Relaxed structures: WMoS2Se2

Biaxial strain was applied to a sheet of WMoS2Se2 in its plane. Positive strain is tensile. Only the atoms relaxed in the strained cells.

A sheet of WMoS2Se2, +0.75% biaxial strain in its plane, relaxed in PBE (GPAW):
6
Lattice="5.6688 0 0 0 3.273 0 0 0 16.3794" pbc="T T F"
Se 0.949 1.636 6.506
S 3.774 0 6.642
Mo 5.64 0 8.187
W 2.865 1.636 8.187
S 3.774 0 9.732
Se 0.949 1.636 9.869

A sheet of WMoS2Se2, +1.5% biaxial strain in its plane, relaxed in PBE (GPAW):
6
Lattice="5.711 0 0 0 3.2973 0 0 0 16.3794" pbc="T T F"
Se 0.957 1.649 6.515
S 3.801 0 6.649
Mo 5.68 0 8.187
W 2.888 1.649 8.187
S 3.801 0 9.725
Se 0.957 1.649 9.859

A sheet of WMoS2Se2, +2.25% biaxial strain in its plane, relaxed in PBE (GPAW):
6
Lattice="5.7532 0 0 0 3.3217 0 0 0 16.3794" pbc="T T F"
Se 0.965 1.661 6.525
S 3.828 0 6.656
Mo 5.72 0 8.187
W 2.912 1.661 8.187
S 3.828 0 9.719
Se 0.965 1.661 9.849
